Relaxed structures: Ti3NbCu2

Biaxial strain was applied to Ti3NbCu2 in the (100) plane. Positive strain is tensile. The atoms and the rest of the lattice relaxed, so that the only stress is the imposed one.

Ti3NbCu2 (P4/mmm), -1.2% biaxial strain in the (100) plane, relaxed in PBEsol (VASP):
{"group": "Pmmm", "cell": {"a": 3.121, "b": 3.229, "c": 8.863}, "sites": [["Cu", "2t", 0.5, 0.5, 0.1548], ["Nb", "1h", 0.5, 0.5, 0.5], ["Ti", "1a", 0, 0, 0], ["Ti", "2q", 0, 0, 0.3256]]}

Ti3NbCu2 (P4/mmm), +1.2% biaxial strain in the (100) plane, relaxed in PBEsol (VASP):
{"group": "Pmmm", "cell": {"a": 3.08, "b": 3.197, "c": 9.078}, "sites": [["Cu", "2t", 0.5, 0.5, 0.1581], ["Nb", "1h", 0.5, 0.5, 0.5], ["Ti", "1a", 0, 0, 0], ["Ti", "2q", 0, 0, 0.325]]}

Ti3NbCu2 (P4/mmm), +2.4% biaxial strain in the (100) plane, relaxed in PBEsol (VASP):
{"group": "Pmmm", "cell": {"a": 2.998, "b": 3.235, "c": 9.186}, "sites": [["Cu", "2t", 0.5, 0.5, 0.1593], ["Nb", "1h", 0.5, 0.5, 0.5], ["Ti", "1a", 0, 0, 0], ["Ti", "2q", 0, 0, 0.3227]]}

Ti3NbCu2 (P4/mmm), +2.4% biaxial strain in the (100) plane, other dimensions held, relaxed in PBEsol (VASP):
{"group": "Pmmm", "cell": {"a": 3.159, "b": 3.235, "c": 9.186}, "sites": [["Cu", "2t", 0.5, 0.5, 0.1567], ["Nb", "1h", 0.5, 0.5, 0.5], ["Ti", "1a", 0, 0, 0], ["Ti", "2q", 0, 0, 0.3265]]}
